Relaxed structures from a DFT study of interstitial Si in Al2O3 (R-3c)

They can include metastable forms and reference structures, such as a clean host or a free molecule. Learned potentials proposed many of the starting structures, and made any amorphous part.

A periodic cell (Al32O48Si, charge +1, atomic moments summing to 0.6 μB), relaxed in r2SCAN:
81
Lattice="-4.7595 -8.2436 0 -9.5189 0 0 -4.7595 -2.7479 -8.6638" pbc="T T T"
Al -14.282 -8.265 -8.432
Al -9.523 -8.259 -8.432
Al -11.908 -4.144 -8.431
O -8.589 -9.619 -7.588
O -15.926 -8.396 -7.586
O -11.173 -8.345 -7.587
O -13.532 -6.794 -7.586
O -11.009 -5.529 -7.586
O -11.199 -2.652 -7.588
O -13.376 -9.63 -7.544
O -8.794 -6.791 -7.545
O -6.133 -5.631 -7.45
O -8.942 -4.271 -7.454
O -13.542 -4.244 -7.542
O -6.36 -2.519 -7.453
Al -7.146 -4.141 -7.353
Al -11.905 -6.89 -6.755
Al -7.134 -6.961 -6.73
Al -9.592 -2.741 -6.732
Al -4.71 -2.723 -6.731
Al -16.664 -9.637 -6.327
Al -11.885 -9.585 -6.232
Al -14.249 -5.558 -6.23
Al -9.581 -5.523 -6.232
O -7.845 -5.57 -5.469
O -5.56 -4.035 -5.466
O -8.031 -2.822 -5.467
O -15.041 -9.757 -5.398
O -10.251 -9.729 -5.393
O -7.855 -8.175 -5.397
O -12.623 -8.138 -5.419
O -15.192 -6.902 -5.392
O -10.465 -6.888 -5.419
O -12.625 -5.645 -5.418
O -10.274 -4.037 -5.394
O -12.817 -2.739 -5.397
Al -14.245 -8.254 -4.598
Al -9.554 -8.234 -4.596
Al -11.915 -4.181 -4.595
Al -7.146 -4.142 -4.469
Al -11.906 -6.89 -4.082
Al -7.131 -6.839 -4.11
Al -9.489 -2.807 -4.111
Al -4.818 -2.78 -4.111
O -6.163 -8.202 -3.337
O -8.808 -6.958 -3.328
O -3.875 -4.173 -3.329
O -11.153 -2.96 -3.335
O -8.755 -1.292 -3.328
O -4.119 -1.26 -3.335
O -10.993 -8.252 -3.247
O -13.542 -6.999 -3.246
O -11.181 -5.419 -3.247
O -6.42 -5.396 -3.242
O -8.595 -4.141 -3.241
O -6.421 -2.885 -3.24
Al -2.386 -1.394 -3.207
Al -9.523 -5.512 -2.403
Al -4.769 -5.515 -2.403
Al -7.145 -1.397 -2.403
Al -14.235 -8.242 -1.957
Al -9.569 -8.232 -1.959
Al -11.909 -4.196 -1.96
Al -7.146 -4.141 -1.871
O -7.966 -8.133 -1.173
O -3.282 -2.858 -1.179
O -10.191 -1.435 -1.171
O -12.605 -8.375 -1.098
O -10.268 -6.755 -1.099
O -5.499 -6.801 -1.082
O -12.84 -5.54 -1.1
O -8.084 -5.489 -1.072
O -5.51 -4.281 -1.071
O -10.271 -4.238 -1.08
O -7.845 -2.657 -1.071
O -5.667 -1.387 -1.082
Si -2.386 -1.396 -0.882
Al -11.905 -6.889 -0.277
Al -7.147 -6.849 -0.207
Al -9.49 -2.786 -0.206
Al -4.799 -2.789 -0.207

A periodic cell (Al32O48Si), relaxed in r2SCAN:
81
Lattice="-4.7595 -8.2436 0 -9.5189 0 0 -4.7595 -2.7479 -8.6638" pbc="T T T"
Al -14.288 -8.291 -8.447
Al -9.536 -8.239 -8.374
Al -11.876 -4.085 -8.448
Al -7.204 -4.101 -8.447
O -13.355 -9.664 -7.593
O -8.595 -9.565 -7.553
O -11.154 -8.394 -7.554
O -15.934 -8.327 -7.573
O -13.378 -7.083 -7.575
O -8.863 -6.759 -7.553
Si -14.294 -5.491 -7.57
O -11.02 -5.493 -7.574
O -6.612 -5.489 -7.571
O -8.861 -4.222 -7.594
O -13.38 -3.902 -7.577
O -6.416 -2.654 -7.575
O -11.155 -2.588 -7.593
Al -9.537 -2.745 -6.769
Al -11.878 -6.898 -6.701
Al -7.204 -6.882 -6.699
Al -4.768 -2.696 -6.7
Al -16.674 -9.612 -6.259
Al -11.918 -9.616 -6.259
Al -9.537 -5.488 -6.258
O -15.024 -9.738 -5.414
O -10.262 -9.705 -5.411
O -7.909 -8.139 -5.41
O -10.441 -6.88 -5.412
Al -14.295 -5.493 -5.414
O -10.257 -4 -5.414
O -8.088 -2.74 -5.415
O -12.628 -8.171 -5.329
O -15.301 -6.955 -5.279
O -12.526 -5.631 -5.278
O -7.93 -5.598 -5.329
O -5.542 -3.891 -5.28
O -12.811 -2.709 -5.329
Al -9.538 -8.241 -4.579
Al -14.307 -8.295 -4.549
Al -11.863 -4.101 -4.549
Al -7.2 -4.082 -4.55
Al -9.535 -2.744 -4.157
Al -11.88 -6.885 -4.057
Al -7.192 -6.888 -4.057
Al -4.778 -2.704 -4.056
O -13.589 -6.945 -3.262
O -6.39 -5.377 -3.262
O -3.87 -4.152 -3.261
O -10.972 -8.239 -3.242
O -6.257 -8.24 -3.241
O -8.818 -6.998 -3.242
O -11.174 -5.399 -3.241
O -8.629 -4.085 -3.222
O -11.15 -2.859 -3.224
O -6.417 -2.836 -3.242
O -8.83 -1.285 -3.224
O -4.06 -1.239 -3.243
Al -9.535 -5.536 -2.428
Al -7.121 -1.351 -2.428
Al -2.433 -1.35 -2.427
Al -4.777 -5.492 -2.325
Al -14.306 -8.184 -1.934
Al -9.536 -8.241 -1.905
Al -11.96 -4.156 -1.935
Al -7.102 -4.137 -1.935
O -12.629 -8.312 -1.154
O -8.05 -5.527 -1.155
O -10.301 -4.347 -1.206
O -7.77 -2.606 -1.206
O -3.169 -2.64 -1.155
O -10.54 -1.282 -1.206
O -7.906 -8.344 -1.073
O -10.264 -6.78 -1.073
O -5.505 -6.742 -1.069
O -12.849 -5.497 -1.068
O -5.496 -4.238 -1.067
Al -9.538 -2.746 -1.066
O -5.681 -1.357 -1.074
Al -11.918 -6.864 -0.224
Al -7.154 -6.867 -0.223
Al -4.778 -2.745 -0.226

A periodic cell (Al32O48Si, charge -1, atomic moments summing to 0.6 μB), relaxed in r2SCAN:
81
Lattice="-4.7595 -8.2436 0 -9.5189 0 0 -4.7595 -2.7479 -8.6638" pbc="T T T"
Al -14.27 -8.291 -8.41
Al -9.528 -8.241 -8.388
Al -7.123 -4.152 -8.39
Al -11.9 -4.15 -8.386
O -13.355 -9.67 -7.555
O -8.602 -9.632 -7.559
O -11.155 -8.431 -7.579
O -13.548 -6.766 -7.593
O -11.009 -5.516 -7.58
O -6.17 -5.525 -7.606
O -13.54 -4.24 -7.57
O -8.767 -4.25 -7.552
O -15.92 -8.369 -7.54
O -8.79 -6.777 -7.514
O -11.178 -2.671 -7.532
O -6.379 -2.673 -7.548
Al -11.904 -6.908 -6.806
Al -7.117 -6.88 -6.78
Al -9.507 -2.823 -6.714
Al -4.737 -2.762 -6.708
Al -14.227 -5.495 -6.282
Al -11.876 -9.654 -6.24
Al -16.625 -9.63 -6.221
Al -9.443 -5.654 -5.896
O -10.588 -7.068 -5.596
O -15.029 -6.946 -5.474
O -7.614 -5.572 -5.504
O -14.973 -9.8 -5.406
O -10.228 -9.762 -5.391
O -12.637 -8.203 -5.428
O -7.826 -8.134 -5.436
O -12.62 -5.616 -5.404
O -5.427 -4.009 -5.419
O -12.79 -2.76 -5.407
O -8.034 -2.782 -5.395
O -10.229 -4.069 -5.347
Al -14.177 -8.36 -4.569
Al -9.514 -8.249 -4.555
Al -7.068 -4.102 -4.552
Al -11.922 -4.129 -4.541
Al -6.726 -6.837 -4.219
Al -11.892 -6.898 -4.124
O -9.362 -6.274 -4.054
Al -9.495 -2.768 -4.069
Al -4.749 -2.754 -4.072
O -15.556 -8.379 -3.296
O -6.218 -5.264 -3.302
O -10.998 -8.259 -3.222
O -13.52 -7 -3.235
O -11.377 -5.352 -3.18
O -8.554 -4.06 -3.182
O -3.851 -4.085 -3.208
O -11.15 -2.876 -3.219
O -6.384 -2.843 -3.23
O -8.717 -1.311 -3.246
O -4.003 -1.341 -3.248
Si -8.311 -6.942 -2.83
Al -9.748 -5.322 -2.469
Al -4.703 -5.497 -2.366
Al -7.131 -1.409 -2.385
Al -2.372 -1.373 -2.409
Al -14.247 -8.273 -1.927
Al -11.984 -4.081 -1.882
Al -7.11 -4.131 -1.885
Al -9.675 -8.257 -1.748
O -12.625 -8.373 -1.053
O -5.481 -6.786 -1.094
O -10.284 -4.23 -1.084
O -7.868 -2.64 -1.069
O -10.415 -1.395 -1.079
O -7.817 -8.402 -1.004
O -12.848 -5.485 -1.022
O -5.468 -4.235 -1.024
O -3.125 -2.639 -1.024
O -5.706 -1.415 -1.02
O -10.37 -6.745 -0.946
O -7.974 -5.428 -0.901
Al -11.962 -6.878 -0.169
Al -7.101 -6.894 -0.177
Al -9.508 -2.764 -0.246
Al -4.766 -2.758 -0.093

A periodic cell (Al32O48Si, charge +4), relaxed in r2SCAN:
81
Lattice="-4.7595 -8.2436 0 -9.5189 0 0 -4.7595 -2.7479 -8.6638" pbc="T T T"
Al -14.283 -8.257 -8.452
Al -11.87 -4.105 -8.453
Al -7.155 -4.092 -8.453
O -13.541 -6.749 -7.655
O -6.221 -5.488 -7.655
O -13.547 -4.215 -7.655
O -13.35 -9.597 -7.584
O -15.918 -8.32 -7.553
O -10.999 -5.489 -7.553
O -8.781 -4.23 -7.585
O -11.178 -2.625 -7.586
O -6.393 -2.644 -7.553
O -8.578 -9.628 -7.528
O -11.193 -8.348 -7.526
O -8.778 -6.721 -7.527
Al -9.515 -8.232 -6.949
Al -11.945 -6.856 -6.782
Al -7.11 -6.817 -6.782
Al -4.735 -2.781 -6.783
Al -9.517 -2.738 -6.785
Al -14.276 -5.484 -6.599
Al -16.625 -9.66 -6.265
Al -11.958 -9.606 -6.263
Al -9.486 -5.431 -6.264
O -10.206 -9.628 -5.496
O -7.967 -8.134 -5.497
O -10.379 -6.938 -5.496
O -15.018 -9.747 -5.43
O -12.643 -8.076 -5.383
O -15.1 -6.77 -5.377
O -12.752 -5.557 -5.376
O -7.818 -5.606 -5.383
O -5.459 -4.131 -5.377
O -10.217 -3.998 -5.429
O -12.85 -2.773 -5.385
O -8.077 -2.711 -5.43
Al -14.302 -8.324 -4.61
Al -11.807 -4.085 -4.609
Al -7.204 -4.044 -4.61
Al -9.517 -8.232 -4.38
Al -4.757 -5.484 -4.241
Al -11.857 -6.907 -4.057
Al -7.198 -6.867 -4.057
Al -9.516 -2.737 -4.097
Al -4.734 -2.677 -4.058
O -6.227 -8.238 -3.329
O -11.158 -5.38 -3.328
O -8.563 -4.126 -3.272
O -11.195 -2.867 -3.272
O -6.406 -2.836 -3.329
O -8.792 -1.215 -3.272
O -10.969 -8.237 -3.225
O -8.793 -6.972 -3.227
O -13.567 -6.819 -3.218
O -6.27 -5.427 -3.22
O -3.951 -4.201 -3.222
O -4.028 -1.243 -3.226
Al -9.521 -5.491 -2.408
Al -7.13 -1.365 -2.409
Al -2.381 -1.357 -2.409
Al -14.278 -8.268 -1.943
Al -11.865 -4.094 -1.943
Al -7.167 -4.092 -1.942
Al -9.517 -8.232 -1.797
Si -4.758 -5.489 -1.764
O -12.634 -8.322 -1.108
O -7.843 -8.333 -1.07
O -5.494 -6.809 -1.126
O -10.268 -6.734 -1.07
O -12.764 -5.46 -1.127
O -8.034 -5.49 -1.108
O -10.234 -4.237 -1.141
O -5.533 -4.191 -1.127
O -7.861 -2.609 -1.141
O -3.124 -2.646 -1.109
O -10.456 -1.367 -1.141
O -5.68 -1.389 -1.071
Al -9.517 -2.738 -0.421
Al -11.942 -6.838 -0.226
Al -7.097 -6.83 -0.224
Al -4.753 -2.787 -0.226

A periodic cell (Al32O48Si, charge -1, atomic moments summing to 0.5 μB), relaxed in r2SCAN:
81
Lattice="-4.7595 -8.2436 0 -9.5189 0 0 -4.7595 -2.7479 -8.6638" pbc="T T T"
Al -14.294 -8.269 -8.417
Al -9.515 -8.269 -8.417
Al -11.904 -4.13 -8.416
Al -7.145 -4.141 -7.664
O -11.172 -8.351 -7.579
O -13.537 -6.792 -7.579
O -11.005 -5.525 -7.579
O -13.359 -9.612 -7.533
O -8.59 -9.624 -7.545
O -15.93 -8.393 -7.545
O -8.82 -6.786 -7.534
O -6.153 -5.603 -7.465
O -13.535 -4.268 -7.534
O -8.906 -4.269 -7.466
O -11.195 -2.649 -7.545
O -6.376 -2.551 -7.465
Al -11.905 -6.89 -6.747
Al -7.148 -6.937 -6.729
Al -9.565 -2.742 -6.729
Al -4.724 -2.747 -6.73
Al -11.902 -9.605 -6.23
Al -14.258 -5.534 -6.23
Al -9.554 -5.528 -6.23
Al -16.665 -9.637 -6.112
O -12.889 -2.876 -5.451
O -14.889 -9.75 -5.449
O -10.267 -9.732 -5.416
O -12.612 -8.132 -5.415
O -7.938 -8.044 -5.45
O -15.185 -6.887 -5.417
O -10.476 -6.879 -5.416
O -12.626 -5.658 -5.415
O -7.858 -5.57 -5.433
O -10.263 -4.05 -5.417
O -5.554 -4.047 -5.433
O -8.025 -2.81 -5.433
Al -14.241 -8.235 -4.591
Al -9.572 -8.239 -4.592
Al -11.903 -4.193 -4.591
Al -7.146 -4.141 -4.506
Al -11.904 -6.889 -4.078
Al -7.143 -6.832 -4.11
Al -9.476 -2.797 -4.11
Al -4.816 -2.795 -4.111
Al -2.387 -1.393 -3.378
O -6.103 -8.112 -3.34
O -8.825 -6.948 -3.317
O -3.874 -4.193 -3.316
O -11.105 -3.059 -3.34
O -8.736 -1.282 -3.316
O -4.229 -1.253 -3.341
O -11.021 -8.238 -3.236
O -13.514 -6.979 -3.237
O -11.178 -5.449 -3.237
O -6.42 -5.389 -3.236
O -8.59 -4.146 -3.235
O -6.426 -2.888 -3.236
Al -9.528 -5.512 -2.386
Al -4.767 -5.521 -2.387
Al -7.14 -1.394 -2.387
Al -14.234 -8.24 -1.96
Al -9.569 -8.231 -1.959
Al -11.91 -4.196 -1.959
Al -7.145 -4.141 -1.893
Si -2.385 -1.395 -1.171
O -12.584 -8.361 -1.075
O -8.051 -8.041 -1.115
O -5.496 -6.795 -1.064
O -10.292 -6.743 -1.075
O -12.839 -5.566 -1.075
O -8.088 -5.461 -1.062
O -5.531 -4.3 -1.062
O -10.267 -4.245 -1.064
O -3.316 -2.979 -1.113
O -7.818 -2.666 -1.062
O -10.069 -1.406 -1.114
O -5.673 -1.387 -1.064
Al -11.905 -6.889 -0.199
Al -7.155 -6.84 -0.215
Al -9.478 -2.784 -0.215
Al -4.804 -2.801 -0.214

A periodic cell (Al32O48Si, charge +3, atomic moments summing to 0.6 μB), relaxed in r2SCAN:
81
Lattice="-4.7595 -8.2436 0 -9.5189 0 0 -4.7595 -2.7479 -8.6638" pbc="T T T"
Al -14.286 -8.246 -8.455
Al -11.879 -4.113 -8.455
Al -7.143 -4.095 -8.455
O -13.35 -9.607 -7.599
O -13.559 -6.746 -7.638
O -6.209 -5.474 -7.637
O -13.541 -4.232 -7.637
O -8.79 -4.225 -7.6
O -11.169 -2.62 -7.6
O -8.578 -9.614 -7.543
O -11.182 -8.354 -7.543
O -15.909 -8.317 -7.54
O -8.789 -6.727 -7.543
O -11.006 -5.483 -7.54
O -6.395 -2.652 -7.54
Al -9.516 -8.231 -6.92
Al -11.96 -6.868 -6.792
Al -7.113 -6.799 -6.792
Al -4.717 -2.787 -6.793
Al -9.517 -2.737 -6.779
Al -14.276 -5.484 -6.492
Al -16.607 -9.64 -6.273
Al -11.95 -9.632 -6.273
Al -9.511 -5.425 -6.273
O -10.199 -9.622 -5.504
O -7.976 -8.132 -5.504
O -10.376 -6.948 -5.504
O -14.998 -9.728 -5.437
O -12.617 -8.117 -5.448
O -15.13 -6.767 -5.36
O -12.738 -5.585 -5.359
O -7.866 -5.607 -5.448
O -5.441 -4.106 -5.358
O -10.242 -3.99 -5.437
O -12.827 -2.731 -5.449
O -8.07 -2.738 -5.437
Al -14.259 -8.297 -4.607
Al -11.85 -4.063 -4.607
Al -7.202 -4.094 -4.606
Al -9.517 -8.232 -4.378
Al -11.853 -6.917 -4.102
Al -7.209 -6.867 -4.103
Al -9.516 -2.737 -4.102
Al -4.728 -2.67 -4.103
Al -4.758 -5.484 -3.963
O -13.517 -7.037 -3.351
O -6.482 -5.365 -3.351
O -3.792 -4.05 -3.351
O -6.238 -8.23 -3.321
O -11.159 -5.393 -3.32
O -8.608 -4.108 -3.274
O -11.158 -2.837 -3.275
O -6.394 -2.829 -3.321
O -8.784 -1.263 -3.274
O -10.965 -8.244 -3.237
O -8.802 -6.971 -3.238
O -4.023 -1.236 -3.238
Al -9.529 -5.484 -2.417
Al -7.132 -1.374 -2.417
Al -2.371 -1.354 -2.417
Al -14.265 -8.272 -1.982
Al -11.869 -4.081 -1.981
Al -7.176 -4.101 -1.981
Al -9.517 -8.232 -1.815
Si -4.758 -5.485 -1.521
O -12.631 -8.328 -1.105
O -7.849 -8.337 -1.073
O -5.497 -6.86 -1.061
O -10.263 -6.737 -1.073
O -8.04 -5.489 -1.106
O -12.717 -5.438 -1.06
O -10.241 -4.232 -1.131
O -5.577 -4.159 -1.06
O -7.862 -2.618 -1.131
O -3.12 -2.64 -1.106
O -10.449 -1.362 -1.132
O -5.68 -1.382 -1.073
Al -9.518 -2.737 -0.377
Al -11.918 -6.856 -0.22
Al -7.125 -6.843 -0.22
Al -4.75 -2.756 -0.22

A periodic cell (Al76O114Si, charge +2), relaxed in r2SCAN:
191
Lattice="7.1392 9.6176 4.3319 11.8987 -1.3739 -4.3319 -4.7595 10.9915 -4.3319" pbc="T T T"
O 7.871 8.129 -7.586
O 5.494 9.734 -7.593
O 8.068 10.992 -7.59
Al 7.143 9.618 -6.74
Al 7.149 6.884 -6.261
Al 4.77 10.993 -6.263
Al 9.519 10.959 -6.293
Si 9.517 13.738 -5.778
O 8.77 4.235 -5.42
O 6.193 5.487 -5.411
O 10.965 5.496 -5.435
O 4.049 6.762 -5.384
O 8.783 6.756 -5.415
O 1.658 8.357 -5.403
O 6.412 8.358 -5.419
O 11.17 8.352 -5.421
O 3.842 9.624 -5.431
O 8.598 9.605 -5.42
O 1.658 10.874 -5.428
O 6.415 10.885 -5.409
O 11.166 10.898 -5.425
O 4.032 12.48 -5.425
O 6.234 13.73 -5.425
O 8.796 12.331 -5.263
O 11.097 13.816 -5.264
O 8.659 15.067 -5.263
Al 7.133 4.113 -4.574
Al 11.807 4.112 -4.613
Al 0.007 8.243 -4.575
Al 9.519 8.24 -4.579
Al 4.769 8.273 -4.578
Al 2.398 12.349 -4.583
Al 7.136 12.361 -4.525
Al 11.9 12.364 -4.525
Al 9.516 16.489 -4.525
Al 11.826 1.317 -4.113
Al 9.486 5.509 -4.091
Al 4.783 5.551 -4.077
Al -2.378 9.582 -4.091
Al 2.379 9.624 -4.103
Al 7.143 9.621 -4.094
Al 11.899 9.605 -4.107
Al 4.747 13.742 -4.106
Al 11.905 17.868 -4.106
O 12.452 2.862 -3.401
O -1.569 13.475 -3.402
O 8.059 -0.002 -3.263
O 10.214 1.255 -3.265
O 7.847 2.864 -3.251
O 5.627 4.121 -3.26
O 10.39 4.142 -3.257
O 7.838 5.387 -3.257
O 12.622 5.375 -3.258
O 0.754 6.934 -3.261
O 5.505 7.007 -3.253
O 10.242 6.976 -3.254
O -1.448 8.216 -3.257
O 12.821 8.233 -3.261
O 3.308 8.264 -3.273
O 0.731 9.485 -3.251
O 5.49 9.522 -3.254
O 10.255 9.489 -3.255
O -1.647 11.049 -3.258
O 3.108 11.102 -3.264
O 0.942 12.34 -3.265
O 3.098 13.63 -3.261
O 5.468 15.224 -3.255
O 12.829 16.502 -3.255
O 3.115 5.383 -3.244
O 8.068 8.25 -3.247
O 7.84 11.09 -3.197
O 12.624 11.085 -3.244
O 10.452 12.323 -3.169
O 5.667 12.374 -3.244
O 7.825 13.636 -3.169
O 12.649 13.609 -3.197
O 14.995 15.228 -3.247
O 10.276 15.255 -3.169
O 8.063 16.515 -3.197
O 10.262 17.755 -3.244
Al 9.518 13.738 -2.585
Al 4.779 2.699 -2.427
Al 9.505 2.747 -2.416
Al -2.398 6.866 -2.407
Al 2.409 6.911 -2.427
Al 7.144 6.885 -2.407
Al 11.896 6.864 -2.408
Al 9.509 10.916 -2.419
Al 0.004 10.979 -2.416
Al 4.737 10.995 -2.417
Al 14.283 10.97 -2.417
Al 2.374 15.115 -2.408
Al 11.966 15.142 -2.419
Al 7.078 15.157 -2.419
Al 9.531 19.249 -2.417
Al 2.378 4.121 -1.978
Al 11.868 4.135 -1.96
Al 0.024 16.504 -1.96
Al 4.776 -0.035 -1.946
Al 7.144 4.13 -1.934
Al -0.012 8.243 -1.935
Al 9.525 8.226 -1.929
Al 14.274 8.231 -1.931
Al 4.779 8.275 -1.946
Al 11.933 12.3 -1.908
Al 2.369 12.373 -1.931
Al 7.065 12.365 -1.908
Al 16.617 12.366 -1.946
Al 4.739 16.488 -1.929
Al 9.555 16.549 -1.908
O 4.061 1.459 -1.157
O -0.769 3.994 -1.157
O 3.842 6.91 -1.157
O 8.82 12.379 -1.171
O 11.043 13.814 -1.172
O 8.689 15.022 -1.172
O 6.211 2.755 -1.099
O 8.786 4.009 -1.089
O 6.415 5.614 -1.102
O 11.157 5.61 -1.088
O 15.912 5.594 -1.093
O 8.597 6.874 -1.084
O 13.357 6.86 -1.078
O 1.645 8.123 -1.098
O 6.42 8.145 -1.089
O 11.17 8.126 -1.087
O 15.93 8.126 -1.093
O 4.028 9.738 -1.096
O 13.552 9.719 -1.099
O 8.793 9.752 -1.079
O 1.451 10.991 -1.093
O 6.209 10.996 -1.071
O 10.969 10.971 -1.052
O 15.726 10.985 -1.096
O 13.546 12.244 -1.071
O 4.019 12.254 -1.099
O 1.641 13.852 -1.078
O 6.395 13.865 -1.052
O 3.831 15.113 -1.087
O 1.658 16.382 -1.088
O 6.427 16.359 -1.079
O 4.033 17.967 -1.083
O 6.222 19.217 -1.089
O 1.513 2.8 -1.016
O 3.954 4.032 -1.015
O 1.667 5.53 -1.015
Al 2.43 1.3 -0.281
Al 4.795 5.577 -0.28
Al 2.381 9.641 -0.251
Al 16.634 9.607 -0.251
Al 9.514 5.495 -0.247
Al 7.134 9.624 -0.242
Al 11.918 9.591 -0.246
Al 4.725 13.732 -0.246
Al 2.38 17.863 -0.247
Al 9.517 13.738 -0.089
Al 4.841 2.714 0.218
Al 7.166 6.889 0.241
Al 11.899 6.861 0.238
Al 2.365 6.958 0.218
Al 4.75 10.987 0.229
Al 14.283 10.985 0.229
Al 2.371 15.114 0.238
Al 9.553 10.941 0.254
Al 7.076 15.106 0.255
Al 2.378 4.121 0.697
O 3.39 5.644 0.931
O 5.481 4.239 1.073
O 8.058 5.5 1.078
O 10.248 6.746 1.086
O 5.53 6.789 1.075
O 12.638 8.343 1.078
O 3.117 8.385 1.067
O 7.884 8.377 1.075
O 5.694 9.63 1.082
O 10.453 9.588 1.079
O 3.106 10.88 1.068
O 7.893 10.925 1.072
O 12.641 10.861 1.059
O 5.464 12.472 1.059
O 10.242 12.469 1.088
O 3.284 13.733 1.078
O 8.056 13.746 1.088
O 5.454 15.003 1.079
Al 9.528 8.23 1.925
Al 4.764 8.253 1.917
Al 7.086 12.37 1.906
Al 7.142 9.606 2.398
O 6.216 8.244 3.243
O 8.792 9.495 3.23
O 6.418 11.102 3.234

A periodic cell (Al76O114Si, charge +4), relaxed in r2SCAN:
191
Lattice="7.1392 9.6176 4.3319 11.8987 -1.3739 -4.3319 -4.7595 10.9915 -4.3319" pbc="T T T"
O 7.875 8.122 -7.575
O 5.497 9.78 -7.578
O 8.062 10.984 -7.574
Al 7.153 9.609 -6.727
Al 7.125 6.878 -6.269
Al 9.524 10.994 -6.254
Al 4.722 10.917 -6.184
O 6.216 5.503 -5.421
O 10.932 5.479 -5.407
O 4.035 6.748 -5.409
O 8.781 6.707 -5.418
O 11.156 8.348 -5.418
O 1.649 8.351 -5.416
O 6.403 8.365 -5.421
O 3.822 9.584 -5.405
O 8.585 9.621 -5.419
O 1.661 10.879 -5.431
O 6.395 10.917 -5.443
O 11.163 10.877 -5.424
O 8.786 12.486 -5.43
O 10.98 13.74 -5.416
O 8.826 15.005 -5.404
O 8.796 4.005 -5.346
O 4.048 12.433 -5.348
O 6.245 13.776 -5.348
Al 7.034 4.15 -4.585
Al 11.976 4.199 -4.586
Al 4.758 8.224 -4.558
Al 0.005 8.256 -4.584
Al 9.513 8.268 -4.579
Al 11.885 12.363 -4.584
Al 9.536 16.496 -4.558
Al 2.357 12.347 -4.547
Al 7.166 12.355 -4.547
Si 9.519 2.748 -4.332
Al 12.004 1.346 -4.078
Al 4.735 5.503 -4.085
Al 9.491 5.601 -4.078
Al -2.379 9.637 -4.106
Al 2.375 9.605 -4.079
Al 7.135 9.607 -4.085
Al 11.881 9.608 -4.106
Al 9.532 13.741 -4.079
Al 11.904 17.837 -4.084
Al 4.759 13.739 -3.88
O 8.106 0.017 -3.257
O 10.242 1.491 -3.318
O 8.068 2.75 -3.319
O 12.591 2.89 -3.257
O 10.246 4.003 -3.318
O 7.86 5.337 -3.257
O 8.063 8.224 -3.267
O -1.443 8.277 -3.259
O 5.486 9.497 -3.257
O 10.241 9.498 -3.255
O -1.655 11.113 -3.255
O 7.868 11.094 -3.257
O 12.591 11.099 -3.26
O 0.914 12.369 -3.257
O -1.669 13.636 -3.267
O 8.07 16.49 -3.257
O 5.721 4.089 -3.246
O 3.1 5.376 -3.245
O 12.578 5.366 -3.246
O 0.718 6.982 -3.233
O 5.488 6.966 -3.246
O 10.254 6.986 -3.242
O 3.301 8.237 -3.24
O 12.825 8.255 -3.243
O 0.73 9.509 -3.248
O 3.098 11.095 -3.248
O 5.692 12.351 -3.218
O 10.437 12.365 -3.247
O 3.09 13.625 -3.218
O 7.88 13.623 -3.247
O 12.631 13.618 -3.234
O 5.495 15.242 -3.218
O 10.254 15.228 -3.24
O 15.022 15.188 -3.221
O 12.832 16.484 -3.245
O 10.261 17.756 -3.246
Al -2.343 6.944 -2.479
Al 14.195 10.986 -2.48
Al 4.745 2.74 -2.394
Al 14.299 2.748 -2.399
Al 2.38 6.875 -2.409
Al 7.128 6.888 -2.399
Al 11.899 6.886 -2.395
Al -0.009 10.993 -2.416
Al 4.752 10.962 -2.412
Al 9.521 10.983 -2.416
Al 2.358 15.134 -2.411
Al 7.168 15.122 -2.411
Al 11.894 15.111 -2.409
Al 9.508 19.217 -2.399
Al 9.518 2.748 -2.006
Al 4.759 -0.005 -1.922
Al 2.394 4.13 -1.937
Al 11.981 4.127 -1.853
Al 7.093 4.191 -1.852
Al 4.754 8.237 -1.916
Al 9.514 8.246 -1.922
Al 14.278 8.227 -1.937
Al 0.01 8.262 -1.933
Al 7.161 12.344 -1.921
Al 2.35 12.357 -1.921
Al 11.877 12.365 -1.933
Al -0.003 16.496 -1.916
Al 4.766 16.517 -1.92
Al 9.528 16.485 -1.916
O 4.039 1.494 -1.087
O 6.256 2.742 -1.111
O 1.418 2.781 -1.086
O 4.042 4.012 -1.089
O 1.658 5.604 -1.09
O 6.389 5.637 -1.072
O 11.145 5.576 -1.111
O 15.936 5.616 -1.077
O 3.827 6.871 -1.077
O 8.59 6.861 -1.099
O 13.351 6.858 -1.089
O 1.634 8.121 -1.064
O 6.408 8.135 -1.084
O 11.172 8.12 -1.087
O 15.923 8.128 -1.089
O 4.023 9.724 -1.075
O 8.795 9.725 -1.092
O 13.598 9.747 -1.086
O 1.449 10.989 -1.075
O 6.219 10.979 -1.085
O 10.989 10.983 -1.086
O 4.023 12.237 -1.114
O 8.796 12.248 -1.075
O 13.586 12.223 -1.075
O 11.188 13.842 -1.065
O 1.639 13.855 -1.085
O 6.428 13.853 -1.114
O 3.826 15.128 -1.114
O 8.605 15.109 -1.076
O 1.65 16.385 -1.075
O 6.42 16.384 -1.085
O 4.032 17.982 -1.075
O 6.217 19.242 -1.092
O 8.743 4.017 -1.015
O -0.929 4.119 -1.014
O 15.932 11.111 -1.014
Al 4.759 13.74 -0.452
Al 16.686 9.512 -0.254
Al 7.147 9.608 -0.252
Al 2.403 1.367 -0.247
Al 4.742 5.507 -0.225
Al 9.513 5.524 -0.215
Al 2.369 9.615 -0.247
Al 11.88 9.601 -0.247
Al 9.526 13.731 -0.247
Al 2.383 17.872 -0.247
Al 4.752 2.756 0.247
Al 2.398 6.887 0.248
Al 11.909 6.871 0.247
Al 4.764 10.963 0.215
Al 9.535 10.981 0.226
Al 2.352 15.123 0.215
Al 7.161 15.132 0.215
Al 7.131 6.88 0.252
Al 14.2 10.914 0.254
O 5.534 12.471 1.015
O 3.272 13.702 1.015
O 5.47 15.045 1.015
O 5.481 4.239 1.075
O 3.289 5.504 1.087
O 8.059 5.509 1.085
O 5.483 6.762 1.092
O 10.255 6.763 1.075
O 3.106 8.367 1.087
O 7.87 8.352 1.084
O 12.643 8.366 1.064
O 5.688 9.626 1.099
O 10.451 9.616 1.077
O 3.133 10.911 1.111
O 7.889 10.85 1.073
O 12.62 10.883 1.09
O 10.236 12.476 1.089
O 8.022 13.745 1.111
Al 4.764 8.241 1.923
Al 9.524 8.251 1.916
Al 7.185 12.297 1.852
Al 4.759 13.739 2.006
Al 7.15 9.6 2.399
O 8.791 9.521 3.246
O 6.215 8.263 3.267
O 6.418 11.15 3.257
